Relaxed structures: Ti2TaNbAl12

The amount of Hg in Ti2TaNbAl12 was varied, by putting it in place of one Al atom (next to 8 Al and 4 Nb) in cells of 64, 32 and 16 atoms. In each cell the atoms and the lattice relaxed.

Ti2TaNbAl12 (P4/mmm), relaxed in PBEsol (our DFT code):
{"group": "P4/mmm", "cell": {"a": 3.818, "c": 17.121}, "sites": [["Al", "1c", 0.5, 0.5, 0], ["Al", "1d", 0.5, 0.5, 0.5], ["Al", "2g", 0, 0, 0.2502], ["Al", "4i", 0, 0.5, 0.1255], ["Al", "4i", 0, 0.5, 0.3739], ["Nb", "1b", 0, 0, 0.5], ["Ta", "1a", 0, 0, 0], ["Ti", "2h", 0.5, 0.5, 0.2494]]}

Ti2TaNbAl12 (P4/mmm), relaxed in LDA (VASP):
{"group": "P4/mmm", "cell": {"a": 3.79, "c": 17.021}, "sites": [["Al", "1c", 0.5, 0.5, 0], ["Al", "1d", 0.5, 0.5, 0.5], ["Al", "2g", 0, 0, 0.2502], ["Al", "4i", 0, 0.5, 0.1257], ["Al", "4i", 0, 0.5, 0.3738], ["Nb", "1b", 0, 0, 0.5], ["Ta", "1a", 0, 0, 0], ["Ti", "2h", 0.5, 0.5, 0.2495]]}

Ti2TaNbAl12 (P4/mmm), relaxed in HSE06 (our DFT code):
{"group": "P4/mmm", "cell": {"a": 3.821, "c": 17.197}, "sites": [["Al", "1c", 0.5, 0.5, 0], ["Al", "1d", 0.5, 0.5, 0.5], ["Al", "2g", 0, 0, 0.2502], ["Al", "4i", 0, 0.5, 0.1255], ["Al", "4i", 0, 0.5, 0.3741], ["Nb", "1b", 0, 0, 0.5], ["Ta", "1a", 0, 0, 0], ["Ti", "2h", 0.5, 0.5, 0.2495]]}

Hg substituting for Al (next to 8 Al and 4 Nb) in Ti2TaNbAl12 (P4/mmm), 2.08% Hg, relaxed in r2SCAN (our DFT code):
{"group": "I4/mmm", "cell": {"a": 7.675, "c": 34.347}, "sites": [["Al", "2a", 0, 0, 0], ["Al", "4c", 0, 0.5, 0], ["Al", "4d", 0, 0.5, 0.25], ["Al", "4e", 0, 0, 0.25], ["Al", "16m", 0.25, 0.25, 0.1251], ["Al", "16n", 0, 0.2491, 0.0633], ["Al", "16n", 0, 0.25, 0.3126], ["Al", "16n", 0, 0.2501, 0.1875], ["Al", "16n", 0, 0.2528, 0.4366], ["Hg", "2b", 0, 0, 0.5], ["Nb", "8h", 0.243, 0.243, 0], ["Ta", "8f", 0.25, 0.25, 0.25], ["Ti", "4e", 0, 0, 0.1258], ["Ti", "4e", 0, 0, 0.3747], ["Ti", "8g", 0, 0.5, 0.1258]]}

Hg substituting for Al (next to 8 Al and 4 Nb) in Ti2TaNbAl12 (P4/mmm), 2.08% Hg, relaxed in PBEsol (our DFT code):
{"group": "I4/mmm", "cell": {"a": 7.658, "c": 34.302}, "sites": [["Al", "2a", 0, 0, 0], ["Al", "4c", 0, 0.5, 0], ["Al", "4d", 0, 0.5, 0.25], ["Al", "4e", 0, 0, 0.25], ["Al", "16m", 0.25, 0.25, 0.375], ["Al", "16n", 0, 0.2492, 0.0632], ["Al", "16n", 0, 0.25, 0.3127], ["Al", "16n", 0, 0.2501, 0.1874], ["Al", "16n", 0, 0.2525, 0.4367], ["Hg", "2b", 0, 0, 0.5], ["Nb", "8h", 0.243, 0.243, 0], ["Ta", "8f", 0.25, 0.25, 0.25], ["Ti", "4e", 0, 0, 0.1257], ["Ti", "4e", 0, 0, 0.3748], ["Ti", "8g", 0, 0.5, 0.1258]]}

Hg substituting for Al (next to 8 Al and 4 Nb) in Ti2TaNbAl12 (P4/mmm), 2.08% Hg, relaxed in HSE06 (our DFT code):
{"group": "I4/mmm", "cell": {"a": 7.665, "c": 34.459}, "sites": [["Al", "2a", 0, 0, 0], ["Al", "4c", 0, 0.5, 0], ["Al", "4d", 0, 0.5, 0.25], ["Al", "4e", 0, 0, 0.25], ["Al", "16m", 0.25, 0.25, 0.125], ["Al", "16n", 0, 0.249, 0.063], ["Al", "16n", 0, 0.2501, 0.1875], ["Al", "16n", 0, 0.2501, 0.3126], ["Al", "16n", 0, 0.2527, 0.4368], ["Hg", "2b", 0, 0, 0.5], ["Nb", "8h", 0.2431, 0.2431, 0], ["Ta", "8f", 0.25, 0.25, 0.25], ["Ti", "4e", 0, 0, 0.1257], ["Ti", "4e", 0, 0, 0.3748], ["Ti", "8g", 0, 0.5, 0.1257]]}

Hg substituting for Al (next to 8 Al and 4 Nb) in Ti2TaNbAl12 (P4/mmm), 4.17% Hg, relaxed in r2SCAN (our DFT code):
{"group": "I4/mmm", "cell": {"a": 5.448, "c": 34.404}, "sites": [["Al", "2a", 0, 0, 0], ["Al", "4e", 0, 0, 0.25], ["Al", "8g", 0, 0.5, 0.125], ["Al", "16m", 0.2482, 0.2482, 0.0636], ["Al", "16m", 0.25, 0.25, 0.1876], ["Hg", "2b", 0, 0, 0.5], ["Nb", "4c", 0, 0.5, 0], ["Ta", "4d", 0, 0.5, 0.25], ["Ti", "4e", 0, 0, 0.1263], ["Ti", "4e", 0, 0, 0.3743]]}

Hg substituting for Al (next to 8 Al and 4 Nb) in Ti2TaNbAl12 (P4/mmm), 4.17% Hg, relaxed in PBEsol (our DFT code):
{"group": "I4/mmm", "cell": {"a": 5.435, "c": 34.35}, "sites": [["Al", "2a", 0, 0, 0], ["Al", "4e", 0, 0, 0.25], ["Al", "8g", 0, 0.5, 0.125], ["Al", "16m", 0.2484, 0.2484, 0.0635], ["Al", "16m", 0.25, 0.25, 0.1875], ["Hg", "2b", 0, 0, 0.5], ["Nb", "4c", 0, 0.5, 0], ["Ta", "4d", 0, 0.5, 0.25], ["Ti", "4e", 0, 0, 0.1262], ["Ti", "4e", 0, 0, 0.3743]]}

Hg substituting for Al (next to 8 Al and 4 Nb) in Ti2TaNbAl12 (P4/mmm), 4.17% Hg, relaxed in HSE06 (our DFT code):
{"group": "I4/mmm", "cell": {"a": 5.441, "c": 34.515}, "sites": [["Al", "2a", 0, 0, 0], ["Al", "4e", 0, 0, 0.25], ["Al", "8g", 0, 0.5, 0.1249], ["Al", "16m", 0.2484, 0.2484, 0.0633], ["Al", "16m", 0.2499, 0.2499, 0.1876], ["Hg", "2b", 0, 0, 0.5], ["Nb", "4c", 0, 0.5, 0], ["Ta", "4d", 0, 0.5, 0.25], ["Ti", "4e", 0, 0, 0.1262], ["Ti", "4e", 0, 0, 0.3744]]}

Hg substituting for Al (next to 8 Al and 4 Nb) in Ti2TaNbAl12 (P4/mmm), 8.33% Hg, relaxed in r2SCAN (our DFT code):
{"group": "P4/mmm", "cell": {"a": 3.881, "c": 17.239}, "sites": [["Al", "1c", 0.5, 0.5, 0], ["Al", "2g", 0, 0, 0.2498], ["Al", "4i", 0, 0.5, 0.1241], ["Al", "4i", 0, 0.5, 0.3714], ["Hg", "1d", 0.5, 0.5, 0.5], ["Nb", "1b", 0, 0, 0.5], ["Ta", "1a", 0, 0, 0], ["Ti", "2h", 0.5, 0.5, 0.2464]]}

Hg substituting for Al (next to 8 Al and 4 Nb) in Ti2TaNbAl12 (P4/mmm), 8.33% Hg, relaxed in PBEsol (our DFT code):
{"group": "P4/mmm", "cell": {"a": 3.871, "c": 17.207}, "sites": [["Al", "1c", 0.5, 0.5, 0], ["Al", "2g", 0, 0, 0.2501], ["Al", "4i", 0, 0.5, 0.1244], ["Al", "4i", 0, 0.5, 0.3719], ["Hg", "1d", 0.5, 0.5, 0.5], ["Nb", "1b", 0, 0, 0.5], ["Ta", "1a", 0, 0, 0], ["Ti", "2h", 0.5, 0.5, 0.2466]]}

Hg substituting for Al (next to 8 Al and 4 Nb) in Ti2TaNbAl12 (P4/mmm), 8.33% Hg, relaxed in LDA (VASP):
{"group": "P4/mmm", "cell": {"a": 3.845, "c": 17.106}, "sites": [["Al", "1c", 0.5, 0.5, 0], ["Al", "2g", 0, 0, 0.2501], ["Al", "4i", 0, 0.5, 0.1245], ["Al", "4i", 0, 0.5, 0.3717], ["Hg", "1d", 0.5, 0.5, 0.5], ["Nb", "1b", 0, 0, 0.5], ["Ta", "1a", 0, 0, 0], ["Ti", "2h", 0.5, 0.5, 0.2465]]}

Hg substituting for Al (next to 8 Al and 4 Nb) in Ti2TaNbAl12 (P4/mmm), 8.33% Hg, relaxed in HSE06 (our DFT code):
{"group": "P4/mmm", "cell": {"a": 3.876, "c": 17.291}, "sites": [["Al", "1c", 0.5, 0.5, 0], ["Al", "2g", 0, 0, 0.2504], ["Al", "4i", 0, 0.5, 0.1242], ["Al", "4i", 0, 0.5, 0.3725], ["Hg", "1d", 0.5, 0.5, 0.5], ["Nb", "1b", 0, 0, 0.5], ["Ta", "1a", 0, 0, 0], ["Ti", "2h", 0.5, 0.5, 0.2467]]}
